Relaxed structures: LaBiOSe2

Films of LaBiOSe2 with (100) faces were cut to different thicknesses. Each has the bulk's composition, and bare surfaces. Indices refer to the conventional cell of the ordered crystal (P4/nmm). The in-plane lattice was held at the bulk's, and all atoms relaxed.

LaBiOSe2 (P4/nmm), relaxed in PBEsol (VASP):
{"group": "P4/nmm", "origin": 2, "cell": {"a": 4.093, "c": 14.602}, "sites": [["Bi", "2c", 0.25, 0.25, 0.3673], ["La", "2c", 0.25, 0.25, 0.9174], ["O", "2a", 0.25, 0.75, 0], ["Se", "2c", 0.25, 0.25, 0.1865], ["Se", "2c", 0.25, 0.25, 0.5984]]}

The (100) surface of LaBiOSe2 (P4/nmm), 4.1 Å film, relaxed in PBEsol (VASP):
10
Lattice="4.0934 0 0 0 14.6027 0 0 0 15.0555" pbc="T T F"
Se 0 2.594 5.116
Bi 0 4.86 6.325
Se 0 10.047 6.909
O 2.047 13.801 6.971
La 2.047 1.449 7.243
La 0 13.153 7.813
O 0 0.802 8.084
Se 2.047 4.556 8.146
Bi 2.047 9.743 8.731
Se 2.047 12.009 9.94

The (100) surface of LaBiOSe2 (P4/nmm), 6.2 Å film, relaxed in PBEsol (VASP):
15
Lattice="4.0934 0 0 0 14.6027 0 0 0 17.111" pbc="T T F"
Bi 0 6.025 6.451
Se 0 8.805 6.455
O 2.047 14.182 6.534
La 0 13.182 6.679
Se 0 3.065 7.372
La 2.047 1.017 8.556
Se 2.047 5.933 8.556
Bi 2.047 8.907 8.556
Se 2.047 11.698 8.556
O 0 14.4 8.556
Se 0 3.065 9.739
La 0 13.182 10.432
O 2.047 14.182 10.577
Bi 0 6.025 10.66
Se 0 8.805 10.656

The (100) surface of LaBiOSe2 (P4/nmm), 8.2 Å film, relaxed in PBEsol (VASP):
20
Lattice="4.0934 0 0 0 14.6027 0 0 0 19.1665" pbc="T T F"
Se 0 2.592 6.286
Bi 0 5.119 6.542
Se 0 9.562 6.545
O 2.047 13.89 6.637
La 0 12.88 6.972
La 2.047 0.992 8.265
Se 2.047 5.867 8.281
Bi 2.047 9.275 8.385
O 0 14.457 8.584
Se 2.047 11.823 9.111
Se 0 2.779 10.055
O 2.047 0.146 10.583
Bi 0 5.328 10.781
Se 0 8.736 10.886
La 0 13.611 10.902
La 2.047 1.722 12.195
O 0 0.713 12.529
Se 2.047 5.04 12.622
Bi 2.047 9.483 12.624
Se 2.047 12.011 12.881
